Relaxed structures: InGaTe2

The amount of Pd in InGaTe2 was varied, by putting it in place of one In atom in cells of 64, 32 and 16 atoms. In each cell the atoms and the lattice relaxed.

InGaTe2 (I4/mcm), relaxed in vdW-DF3-opt2 (Quantum ESPRESSO):
{"group": "I4/mcm", "cell": {"a": 8.402, "c": 6.778}, "sites": [["Ga", "4b", 0, 0.5, 0.25], ["In", "4a", 0, 0, 0.25], ["Te", "8h", 0.1738, 0.3262, 0.5]]}

InGaTe2 (I4/mcm), relaxed in LDA (Quantum ESPRESSO):
{"group": "I4/mcm", "cell": {"a": 8.151, "c": 6.604}, "sites": [["Ga", "4b", 0, 0.5, 0.25], ["In", "4a", 0, 0, 0.25], ["Te", "8h", 0.1785, 0.3215, 0.5]]}

InGaTe2 (I4/mcm), relaxed in SCAN (VASP):
{"group": "I4/mcm", "cell": {"a": 8.506, "c": 6.771}, "sites": [["Ga", "4b", 0, 0.5, 0.25], ["In", "4a", 0, 0, 0.25], ["Te", "8h", 0.1697, 0.3303, 0.5]]}

Pd substituting for In in InGaTe2 (I4/mcm), 6.25% Pd, relaxed in r2SCAN (our DFT code):
{"group": "I422", "cell": {"a": 16.917, "c": 13.566}, "sites": [["Ga", "8h", 0, 0.2503, 0], ["Ga", "8i", 0, 0.2491, 0.5], ["Ga", "16k", 0.0011, 0.2481, 0.7499], ["In", "2a", 0, 0, 0], ["In", "4c", 0, 0.5, 0], ["In", "4d", 0, 0.5, 0.25], ["In", "4e", 0, 0, 0.2912], ["In", "8g", 0.2484, 0.2484, 0], ["In", "8j", 0.2467, 0.2533, 0.25], ["Pd", "2b", 0, 0, 0.5], ["Te", "16k", 0.0839, 0.1617, 0.6227], ["Te", "16k", 0.0841, 0.3348, 0.3745], ["Te", "16k", 0.0848, 0.1644, 0.1244], ["Te", "16k", 0.0854, 0.3348, 0.8742]]}

Pd substituting for In in InGaTe2 (I4/mcm), 6.25% Pd, relaxed in PBEsol (our DFT code):
{"group": "I422", "cell": {"a": 16.379, "c": 13.355}, "sites": [["Ga", "8h", 0, 0.2502, 0], ["Ga", "8i", 0, 0.2492, 0.5], ["Ga", "16k", 0.0015, 0.2476, 0.7493], ["In", "2a", 0, 0, 0], ["In", "4c", 0, 0.5, 0], ["In", "4d", 0, 0.5, 0.25], ["In", "4e", 0, 0, 0.2749], ["In", "8g", 0.2478, 0.2478, 0.5], ["In", "8j", 0.2487, 0.2513, 0.25], ["Pd", "2b", 0, 0, 0.5], ["Te", "16k", 0.0853, 0.1545, 0.6214], ["Te", "16k", 0.088, 0.3385, 0.3746], ["Te", "16k", 0.0889, 0.3388, 0.8742], ["Te", "16k", 0.0889, 0.1609, 0.1246]]}

Pd substituting for In in InGaTe2 (I4/mcm), 6.25% Pd, relaxed in HSE06 (our DFT code):
{"group": "I422", "cell": {"a": 16.85, "c": 13.554}, "sites": [["Ga", "8h", 0, 0.25, 0], ["Ga", "8i", 0, 0.2493, 0.5], ["Ga", "16k", 0.0011, 0.2481, 0.7498], ["In", "2a", 0, 0, 0], ["In", "4c", 0, 0.5, 0], ["In", "4d", 0, 0.5, 0.25], ["In", "4e", 0, 0, 0.2864], ["In", "8g", 0.25, 0.25, 0], ["In", "8j", 0.2481, 0.2519, 0.25], ["Pd", "2b", 0, 0, 0.5], ["Te", "16k", 0.0844, 0.1616, 0.6226], ["Te", "16k", 0.0846, 0.3351, 0.3745], ["Te", "16k", 0.0851, 0.164, 0.1247], ["Te", "16k", 0.0856, 0.3351, 0.8743]]}

Pd substituting for In in InGaTe2 (I4/mcm), 12.5% Pd, relaxed in r2SCAN (our DFT code):
{"group": "I422", "cell": {"a": 11.874, "c": 13.531}, "sites": [["Ga", "8g", 0.2486, 0.2486, 0], ["Ga", "8j", 0.2486, 0.2514, 0.25], ["In", "2a", 0, 0, 0], ["In", "4c", 0, 0.5, 0], ["In", "4d", 0, 0.5, 0.25], ["In", "4e", 0, 0, 0.2914], ["Pd", "2b", 0, 0, 0.5], ["Te", "16k", 0.0778, 0.2479, 0.3775], ["Te", "16k", 0.0782, 0.2471, 0.8739]]}

Pd substituting for In in InGaTe2 (I4/mcm), 12.5% Pd, relaxed in PBEsol (our DFT code):
{"group": "I422", "cell": {"a": 11.469, "c": 13.328}, "sites": [["Ga", "8g", 0.249, 0.249, 0], ["Ga", "8j", 0.2466, 0.2534, 0.25], ["In", "2a", 0, 0, 0], ["In", "4c", 0, 0.5, 0], ["In", "4d", 0, 0.5, 0.25], ["In", "4e", 0, 0, 0.2754], ["Pd", "2b", 0, 0, 0.5], ["Te", "16k", 0.0683, 0.2425, 0.3792], ["Te", "16k", 0.0704, 0.2466, 0.8737]]}

Pd substituting for In in InGaTe2 (I4/mcm), 12.5% Pd, relaxed in HSE06 (our DFT code):
{"group": "I422", "cell": {"a": 11.811, "c": 13.526}, "sites": [["Ga", "8g", 0.2485, 0.2485, 0], ["Ga", "8j", 0.2481, 0.2519, 0.25], ["In", "2a", 0, 0, 0], ["In", "4c", 0, 0.5, 0], ["In", "4d", 0, 0.5, 0.25], ["In", "4e", 0, 0, 0.2872], ["Pd", "2b", 0, 0, 0.5], ["Te", "16k", 0.0771, 0.2482, 0.3776], ["Te", "16k", 0.0774, 0.2467, 0.8736]]}

Pd substituting for In in InGaTe2 (I4/mcm), 25% Pd, relaxed in r2SCAN (our DFT code) (doubtful: the cell's symmetry or starting geometry may have kept it from a lower structure):
{"group": "P422", "cell": {"a": 8.247, "c": 6.716}, "sites": [["Ga", "2e", 0, 0.5, 0], ["Ga", "2f", 0, 0.5, 0.5], ["In", "1a", 0, 0, 0], ["In", "1c", 0.5, 0.5, 0], ["In", "1d", 0.5, 0.5, 0.5], ["Pd", "1b", 0, 0, 0.5], ["Te", "8p", 0.1659, 0.3139, 0.7466]]}

Pd substituting for In in InGaTe2 (I4/mcm), 25% Pd, relaxed in PBEsol (our DFT code) (doubtful: the cell's symmetry or starting geometry may have kept it from a lower structure):
{"group": "P422", "cell": {"a": 7.92, "c": 6.711}, "sites": [["Ga", "2e", 0, 0.5, 0], ["Ga", "2f", 0, 0.5, 0.5], ["In", "1a", 0, 0, 0], ["In", "1c", 0.5, 0.5, 0], ["In", "1d", 0.5, 0.5, 0.5], ["Pd", "1b", 0, 0, 0.5], ["Te", "8p", 0.1702, 0.299, 0.7422]]}

Pd substituting for In in InGaTe2 (I4/mcm), 25% Pd, relaxed in vdW-DF3-opt2 (Quantum ESPRESSO) (doubtful: the cell's symmetry or starting geometry may have kept it from a lower structure):
{"group": "P422", "cell": {"a": 8.073, "c": 6.784}, "sites": [["Ga", "2e", 0, 0.5, 0], ["Ga", "2f", 0, 0.5, 0.5], ["In", "1a", 0, 0, 0], ["In", "1c", 0.5, 0.5, 0], ["In", "1d", 0.5, 0.5, 0.5], ["Pd", "1b", 0, 0, 0.5], ["Te", "8p", 0.1679, 0.3039, 0.7427]]}

Pd substituting for In in InGaTe2 (I4/mcm), 25% Pd, relaxed in LDA (Quantum ESPRESSO) (doubtful: the cell's symmetry or starting geometry may have kept it from a lower structure):
{"group": "P422", "cell": {"a": 7.817, "c": 6.658}, "sites": [["Ga", "2e", 0, 0.5, 0], ["Ga", "2f", 0, 0.5, 0.5], ["In", "1a", 0, 0, 0], ["In", "1c", 0.5, 0.5, 0], ["In", "1d", 0.5, 0.5, 0.5], ["Pd", "1b", 0, 0, 0.5], ["Te", "8p", 0.172, 0.2977, 0.742]]}

Pd substituting for In in InGaTe2 (I4/mcm), 25% Pd, relaxed in SCAN (VASP) (doubtful: the cell's symmetry or starting geometry may have kept it from a lower structure):
{"group": "P422", "cell": {"a": 8.147, "c": 6.73}, "sites": [["Ga", "2e", 0, 0.5, 0], ["Ga", "2f", 0, 0.5, 0.5], ["In", "1a", 0, 0, 0], ["In", "1c", 0.5, 0.5, 0], ["In", "1d", 0.5, 0.5, 0.5], ["Pd", "1b", 0, 0, 0.5], ["Te", "8p", 0.1652, 0.3081, 0.7441]]}

Pd substituting for In in InGaTe2 (I4/mcm), 25% Pd, relaxed in HSE06 (our DFT code) (doubtful: the cell's symmetry or starting geometry may have kept it from a lower structure):
{"group": "P422", "cell": {"a": 8.183, "c": 6.708}, "sites": [["Ga", "2e", 0, 0.5, 0], ["Ga", "2f", 0, 0.5, 0.5], ["In", "1a", 0, 0, 0], ["In", "1c", 0.5, 0.5, 0], ["In", "1d", 0.5, 0.5, 0.5], ["Pd", "1b", 0, 0, 0.5], ["Te", "8p", 0.1681, 0.3132, 0.7472]]}
